Ti2Pd3AlI2 (I-4m2)

The starting structure is that of Pd5AlI2 (I4/mmm), with 2/5 of the Pd replaced by Ti in one ordered arrangement.

The DFT code relaxed the cell in PBE+D3(BJ), with the DFT code's soft PAW datasets, plane waves to 420 eV, Gaussian smearing of 0.1 eV. That geometry also served for r2SCAN+rVV10.

Computing times, on virtual CPUs of a shared Intel Xeon (Granite Rapids) server
Method | k-points | One run
PBE+D3(BJ) | 9×9×9 | 73 s on 4 CPUs
r2SCAN+rVV10 | 9×9×9 | 5.7 min on 1 CPU
One run is the wall time to compute the 8-atom cell from scratch, at fixed geometry with those k-points, plus any analysis of its bands, orbitals and charges, which differs between methods.

A machine-learned potential finds that this structure, once disturbed, distorts and gains at least 61 meV per atom. The density of states is a broadened average over interpolated bands, and can be 20% or more from the value at the Fermi level itself. The formation energy's elemental references include the I2 molecule.

The crystal is tetragonal (I-4m2). Its primitive cell in fractional coordinates:
a, b, c = 3.806, 3.806, 11.729 Å; α, β, γ = 99.34°, 80.66°, 90°
Al 0.5 0.5 0
Ti 0.0947 0.4053 0.8106
Ti 0.4053 0.0947 0.1894
Pd 0.584 0.916 0.832
Pd 0.916 0.584 0.1679
Pd 0 0 0
I 0.1858 0.8142 0.6283
I 0.8142 0.1858 0.3717

Formation energy (eV/atom): PBE+D3(BJ) gives −0.562
Volume per atom (Å³): PBE+D3(BJ) gives 20.67
Density of states at E_F (states/eV per atom): PBE+D3(BJ) gives 0.87, r2SCAN+rVV10 gives 0.77

It has no band gap in PBE+D3(BJ), and the states at the Fermi level are mainly Ti d.